Ti5S6Te4 (P3m1)

This crystal was built from Hf5S6Te4 (P3m1; itself made from HfS2 by substitution) by replacing Hf by Ti.

Method
VASP relaxed the cell in r2SCAN+D3(BJ), with PBE PAW potentials (S, Ti_sv, Te), a 450 eV cutoff, Gaussian smearing of 0.1 eV. That geometry also served for TASK (VASP). A copy was also relaxed with rev-vdW-DF2 (VASP).

Computing times, on virtual CPUs of a shared Intel Xeon server
Method | k-points | One run
r2SCAN+D3(BJ) (VASP) | 11×11×1 | not given
r2SCAN+D3(BJ) (GPAW) | 11×11×1 | 6.3 min on 8 CPUs
rev-vdW-DF2 (VASP) | 11×11×1 | not given
r2SCAN+rVV10 (VASP) | 11×11×1 | not given
TASK (VASP) | 11×11×1 | not given
HSE06+D3(BJ) (VASP) | 6×6×1 | not given
One run is the wall time to compute the 15-atom cell from scratch, at fixed geometry with those k-points, plus any analysis of its bands, orbitals and charges, which differs between methods.

The formation energy's elemental references include the S8 molecule. TASK is a meta-GGA for band gaps, whose exchange depends strongly on the kinetic energy density, with LDA correlation. The density of states is a broadened average over interpolated bands, and can be 20% or more from the value at the Fermi level itself.

Structure
The crystal is trigonal (P3m1). Its primitive cell in extended XYZ format, in Å:
15
Lattice="1.7704 -3.0665 0 1.7704 3.0665 0 0 0 30.9061" pbc="T T T"
S 1.77 -1.022 4.59
S 1.77 -1.022 17.317
S 1.77 1.022 14.423
S 1.77 -1.022 22.917
S 1.77 1.022 20.023
S 1.77 -1.022 29.202
Te 1.77 1.022 1.422
Te 1.77 -1.022 11.307
Te 1.77 1.022 7.717
Te 1.77 1.022 26.034
Ti 0 0 30.449
Ti 0 0 5.838
Ti 0 0 13.192
Ti 0 0 18.67
Ti 0 0 24.148

Properties
Method | Formation energy (eV/atom) | Volume per atom (Å³) | Density of states within 0.4 eV of E_F (states/eV per atom)
r2SCAN+D3(BJ) | −1.281 | 22.37 | 0.46
rev-vdW-DF2 | −1.178 | 22.13 | 0.52
TASK | n/a | n/a | 0.42

It has no band gap in r2SCAN+D3(BJ), and the states at the Fermi level are mainly Ti d.